Relaxed structures: Cu3Sn

The amount of Bi in Cu3Sn was varied, by putting it in place of one Sn atom in cells of 32 and 16 atoms. In each cell the atoms and the lattice relaxed.

Bi substituting for Sn in Cu3Sn (Pmmn), 12.5% Bi, relaxed in r2SCAN (VASP):
{"group": "Imm2", "cell": {"a": 8.575, "b": 11.022, "c": 9.676}, "sites": [["Bi", "2b", 0, 0.5, 0.0814], ["Cu", "4c", 0.248, 0, 0.3882], ["Cu", "4c", 0.249, 0.5, 0.3976], ["Cu", "4d", 0, 0.1219, 0.8273], ["Cu", "4d", 0, 0.1228, 0.3295], ["Cu", "4d", 0, 0.2452, 0.107], ["Cu", "4d", 0, 0.2487, 0.5951], ["Cu", "4d", 0, 0.3696, 0.3356], ["Cu", "4d", 0, 0.3735, 0.8171], ["Cu", "8e", 0.2459, 0.133, 0.6792], ["Cu", "8e", 0.25, 0.3734, 0.6696], ["Sn", "2a", 0, 0, 0.0785], ["Sn", "2a", 0, 0, 0.5783], ["Sn", "2b", 0, 0.5, 0.5768], ["Sn", "8e", 0.246, 0.2533, 0.9237]]}

Bi substituting for Sn in Cu3Sn (Pmmn), 12.5% Bi, relaxed in PBEsol (VASP):
{"group": "Imm2", "cell": {"a": 8.533, "b": 10.941, "c": 9.64}, "sites": [["Bi", "2b", 0, 0.5, 0.0798], ["Cu", "4c", 0.2479, 0, 0.3887], ["Cu", "4c", 0.249, 0.5, 0.3978], ["Cu", "4d", 0, 0.1223, 0.8274], ["Cu", "4d", 0, 0.1228, 0.329], ["Cu", "4d", 0, 0.2455, 0.1069], ["Cu", "4d", 0, 0.2488, 0.5956], ["Cu", "4d", 0, 0.3701, 0.335], ["Cu", "4d", 0, 0.3741, 0.8173], ["Cu", "8e", 0.246, 0.1325, 0.6793], ["Cu", "8e", 0.25, 0.3736, 0.6697], ["Sn", "2a", 0, 0, 0.0775], ["Sn", "2a", 0, 0, 0.5776], ["Sn", "2b", 0, 0.5, 0.576], ["Sn", "8e", 0.246, 0.2534, 0.9244]]}

Bi substituting for Sn in Cu3Sn (Pmmn), 25% Bi, relaxed in r2SCAN (VASP):
{"group": "Fmm2", "cell": {"a": 8.562, "b": 11.048, "c": 9.816}, "sites": [["Bi", "4a", 0, 0, 0.8285], ["Cu", "8c", 0, 0.1249, 0.5727], ["Cu", "8c", 0, 0.1294, 0.0809], ["Cu", "8c", 0, 0.2466, 0.3514], ["Cu", "8d", 0.2431, 0, 0.1372], ["Cu", "16e", 0.2465, 0.1322, 0.4269], ["Sn", "4a", 0, 0, 0.3272], ["Sn", "8b", 0.25, 0.25, 0.176]]}

Bi substituting for Sn in Cu3Sn (Pmmn), 25% Bi, relaxed in PBEsol (VASP):
{"group": "Fmm2", "cell": {"a": 8.508, "b": 10.967, "c": 9.79}, "sites": [["Bi", "4a", 0, 0, 0.827], ["Cu", "8c", 0, 0.1243, 0.5727], ["Cu", "8c", 0, 0.1293, 0.0804], ["Cu", "8c", 0, 0.2467, 0.3522], ["Cu", "8d", 0.2432, 0, 0.1373], ["Cu", "16e", 0.2467, 0.1318, 0.427], ["Sn", "4a", 0, 0, 0.326], ["Sn", "8b", 0.25, 0.25, 0.1769]]}
